Computed properties of BaAs2H8 (C2/m)

BaAs2H8 was modelled from BaAs2F8 (C2/m) by replacing F by H.

Structure relaxed by r2SCAN+D3(BJ) in the program VASP. Relaxed separately: the hybrid HSE06+D3 (VASP) and rev-vdW-DF2 (Quantum ESPRESSO).

Computing times, on virtual CPUs of a shared Intel Xeon server
Method | k-points | One run
r2SCAN+D3(BJ) (VASP) | 6×6×4 | not given
r2SCAN+D3(BJ) (GPAW) | 6×6×4 | 4.3 min on 4 CPUs
rev-vdW-DF2 (Quantum ESPRESSO) | 6×6×4 | not given
r2SCAN+rVV10 (VASP) | 6×6×4 | not given
TASK (GPAW) | 6×6×4 | 2.7 min on 2 CPUs
HSE06+D3 (VASP) | 4×4×3 | not given
MN15 (VASP) | 3×3×2 | not given
One run is the wall time to compute the 11-atom cell from scratch, at fixed geometry with those k-points, plus any analysis of its bands, orbitals and charges, which differs between methods. Semilocal runs correct the energies, forces and stresses of HSE06+D3 (VASP) for a coarse k-mesh, and a single run's time leaves them out.

The cell's proportions changed by 53% as it relaxed. HSE06+D3 (VASP): In tests on layered crystals, this functional mostly had a layer's own lattice within 1%, but put the layers 2 to 3% too far apart. The HSE06+D3 k-mesh is coarse, which can put its gap about 0.05 eV off.

The crystal is monoclinic (C2/m). Its primitive cell in POSCAR format:
BaAs2H8
1.0
5.9195 -2.1677 -0.9029
5.9195 2.1677 -0.9029
-1.6861 0 6.6904
H As Ba
8 2 1
Direct
0.2009 0.2009 0.3975
0.7991 0.7991 0.6025
0.5733 0.5733 0.8771
0.4267 0.4267 0.1229
0.001 0.4948 0.8288
0.999 0.5052 0.1712
0.5052 0.999 0.1712
0.4948 0.001 0.8288
0.3146 0.3146 0.3302
0.6854 0.6854 0.6698
0 0 0

As has 4 H at 1.53 to 2.31 Å.

Property | Method and value
Band gap (eV) | r2SCAN+D3(BJ) gives 1.87, HSE06+D3 gives 2.78, rev-vdW-DF2 gives 1.55
Formation energy (eV/atom) | r2SCAN+D3(BJ) gives 0.002, rev-vdW-DF2 gives 0.039
Volume per atom (Å³) | r2SCAN+D3(BJ) gives 15.01, HSE06+D3 gives 16.52, rev-vdW-DF2 gives 15.44
Harmonic-mean electron mass (m_e) | r2SCAN+D3(BJ) gives 0.579
Harmonic-mean hole mass (m_e) | r2SCAN+D3(BJ) gives 0.52

In r2SCAN+D3(BJ) the gap is indirect; the valence edge is mainly H s; the conduction edge is mainly As p and Ba d.

At 0 K, the machine-learned potential PET-MAD-S 1.6+D3(BJ) finds it unstable, with imaginary vibration at the zone centre (down to 111i cm⁻¹).